Relaxed structures: MgCd6ZnSe8

One point defect at a time was put into MgCd6ZnSe8: Cd vacancy (site 1 of 3); Cd vacancy (site 2 of 3). The perfect cell has 32 atoms. Its lattice was held, and the atoms relaxed.

MgCd6ZnSe8 (P-42m), relaxed in r2SCAN:
{"group": "P-42m", "cell": {"a": 6.049, "c": 12.104}, "sites": [["Cd", "1b", 0.5, 0.5, 0.5], ["Cd", "1d", 0.5, 0.5, 0], ["Cd", "4m", 0, 0.5, 0.2537], ["Mg", "1a", 0, 0, 0], ["Se", "4n", 0.2371, 0.2371, 0.617], ["Se", "4n", 0.2451, 0.2451, 0.1242], ["Zn", "1c", 0, 0, 0.5]]}

MgCd6ZnSe8 (P-42m), relaxed in PBEsol:
{"group": "P-42m", "cell": {"a": 6.004, "c": 12.018}, "sites": [["Cd", "1b", 0.5, 0.5, 0.5], ["Cd", "1d", 0.5, 0.5, 0], ["Cd", "4m", 0, 0.5, 0.2541], ["Mg", "1a", 0, 0, 0], ["Se", "4n", 0.2374, 0.2374, 0.617], ["Se", "4n", 0.2464, 0.2464, 0.125], ["Zn", "1c", 0, 0, 0.5]]}

MgCd6ZnSe8 (P-42m), relaxed in r2SCAN+D4:
{"group": "P-42m", "cell": {"a": 6.026, "c": 12.059}, "sites": [["Cd", "1b", 0.5, 0.5, 0.5], ["Cd", "1d", 0.5, 0.5, 0], ["Cd", "4m", 0, 0.5, 0.2537], ["Mg", "1a", 0, 0, 0], ["Se", "4n", 0.2371, 0.2371, 0.617], ["Se", "4n", 0.245, 0.245, 0.1241], ["Zn", "1c", 0, 0, 0.5]]}

A neutral Cd vacancy (site 1 of 3) in MgCd6ZnSe8 (P-42m), 32-atom cell, relaxed in r2SCAN:
{"group": "I-4m2", "cell": {"a": 8.555, "c": 24.208}, "sites": [["Cd", "2b", 0, 0, 0.5], ["Cd", "4e", 0, 0, 0.2509], ["Cd", "16j", 0.2408, 0.2486, 0.1241], ["Mg", "4f", 0, 0.5, 0.5004], ["Se", "8i", 0, 0.2455, 0.0574], ["Se", "8i", 0, 0.2537, 0.5632], ["Se", "8i", 0, 0.262, 0.8089], ["Se", "8i", 0, 0.2643, 0.3095], ["Zn", "2c", 0, 0.5, 0.25], ["Zn", "2d", 0, 0.5, 0.75]]}

A neutral Cd vacancy (site 1 of 3) in MgCd6ZnSe8 (P-42m), 32-atom cell, relaxed in PBEsol:
{"group": "I-4m2", "cell": {"a": 8.491, "c": 24.036}, "sites": [["Cd", "2d", 0, 0.5, 0.75], ["Cd", "4f", 0, 0.5, 0.5014], ["Cd", "16j", 0.2391, 0.2519, 0.3736], ["Mg", "4e", 0, 0, 0.2514], ["Se", "8i", 0, 0.2354, 0.5602], ["Se", "8i", 0, 0.2387, 0.0589], ["Se", "8i", 0, 0.2464, 0.8132], ["Se", "8i", 0, 0.2636, 0.3061], ["Zn", "2a", 0, 0, 0], ["Zn", "2b", 0, 0, 0.5]]}

A neutral Cd vacancy (site 1 of 3) in MgCd6ZnSe8 (P-42m), 32-atom cell, relaxed in r2SCAN+D4:
{"group": "I-4m2", "cell": {"a": 8.522, "c": 24.118}, "sites": [["Cd", "2d", 0, 0.5, 0.75], ["Cd", "4f", 0, 0.5, 0.5015], ["Cd", "16j", 0.2395, 0.252, 0.3738], ["Mg", "4e", 0, 0, 0.25], ["Se", "8i", 0, 0.235, 0.56], ["Se", "8i", 0, 0.2385, 0.0587], ["Se", "8i", 0, 0.246, 0.8132], ["Se", "8i", 0, 0.2581, 0.3063], ["Zn", "2a", 0, 0, 0], ["Zn", "2b", 0, 0, 0.5]]}

A neutral Cd vacancy (site 2 of 3) in MgCd6ZnSe8 (P-42m), 32-atom cell, spin-polarized, relaxed in r2SCAN:
31
Lattice="-6.0491 6.0491 0 -6.0491 -6.0491 0 6.0491 0 12.1041" pbc="T T T"
Mg -6.033 -0.02 0.04
Mg -0.016 0.02 0.04
Cd -8.98 -3.081 0.07
Cd -3.119 -2.968 0.07
Se -7.55 1.507 1.485
Se -4.548 4.543 1.485
Se -4.654 -1.512 1.621
Se -1.395 1.512 1.621
Cd -3.025 0 3.028
Cd -9.074 0 3.061
Cd -6.049 3.025 3.073
Se -4.681 -4.622 4.554
Se -7.417 -1.427 4.554
Se -1.459 -1.449 4.644
Se -4.59 1.449 4.644
Cd -3.117 -3.046 5.984
Zn -6.06 -0.003 6.014
Zn 0.011 0.003 6.014
Cd -2.932 3.046 5.984
Se -1.467 -4.606 7.427
Se 1.467 -1.443 7.427
Se -4.635 -1.43 7.475
Se -1.414 1.43 7.475
Cd 0 -3.025 8.996
Cd -3.025 0 9.04
Cd 3.025 0 9.031
Cd 0 3.025 9.074
Se -1.471 -1.493 10.595
Se -4.578 1.493 10.595
Se 1.511 1.485 10.629
Se -1.511 4.565 10.629

A neutral Cd vacancy (site 2 of 3) in MgCd6ZnSe8 (P-42m), 32-atom cell, spin-polarized, relaxed in PBEsol (doubtful):
31
Lattice="-6.0042 6.0042 0 -6.0042 -6.0042 0 6.0042 0 12.0179" pbc="T T T"
Cd -3.093 -2.941 0.086
Mg -5.973 -0.047 0.072
Mg -0.031 0.047 0.072
Cd -2.911 2.941 0.086
Se -7.511 1.484 1.508
Se -4.497 4.521 1.508
Se -4.646 -1.576 1.662
Se -1.358 1.576 1.662
Cd -3.002 0 2.955
Cd -9.006 0 3.136
Cd -6.004 3.002 3.056
Se -4.708 -4.504 4.461
Se -7.301 -1.5 4.461
Se -1.455 -1.425 4.601
Se -4.55 1.425 4.601
Cd -3.101 -3.046 5.918
Zn -6.043 -0.038 5.941
Zn 0.039 0.038 5.941
Cd -2.903 3.046 5.918
Se -1.454 -4.577 7.361
Se -4.594 -1.425 7.413
Se 1.454 -1.428 7.361
Se -1.41 1.425 7.413
Cd 0 -3.002 8.921
Cd -3.002 0 8.972
Cd 3.002 0 8.963
Cd 0 3.002 9.007
Se -1.471 -1.493 10.514
Se -4.533 1.493 10.514
Se 1.503 1.477 10.556
Se -1.503 4.527 10.556

A neutral Cd vacancy (site 2 of 3) in MgCd6ZnSe8 (P-42m), 32-atom cell, spin-polarized, relaxed in r2SCAN+D4:
31
Lattice="-6.026 6.026 0 -6.026 -6.026 0 6.026 0 12.0588" pbc="T T T"
Cd -8.936 -3.067 0.084
Cd -3.116 -2.959 0.084
Mg -6.011 -0.031 0.056
Mg -0.015 0.031 0.056
Se -7.528 1.493 1.49
Se -4.524 4.533 1.49
Se -4.66 -1.532 1.645
Se -1.366 1.532 1.645
Cd -3.013 0 3
Cd -9.039 0 3.099
Cd -6.026 3.013 3.062
Se -4.708 -4.563 4.491
Se -7.344 -1.463 4.491
Se -1.458 -1.441 4.628
Se -4.568 1.441 4.628
Cd -3.126 -3.045 5.943
Cd -2.9 3.045 5.943
Zn -6.047 -0.022 5.973
Zn 0.021 0.022 5.973
Se -1.468 -4.594 7.382
Se -4.621 -1.428 7.449
Se 1.468 -1.432 7.382
Se -1.405 1.428 7.449
Cd 0 -3.013 8.94
Cd -3.013 0 9.006
Cd 3.013 0 8.998
Cd 0 3.013 9.057
Se -1.461 -1.492 10.552
Se -4.565 1.492 10.552
Se 1.509 1.474 10.606
Se -1.509 4.552 10.606
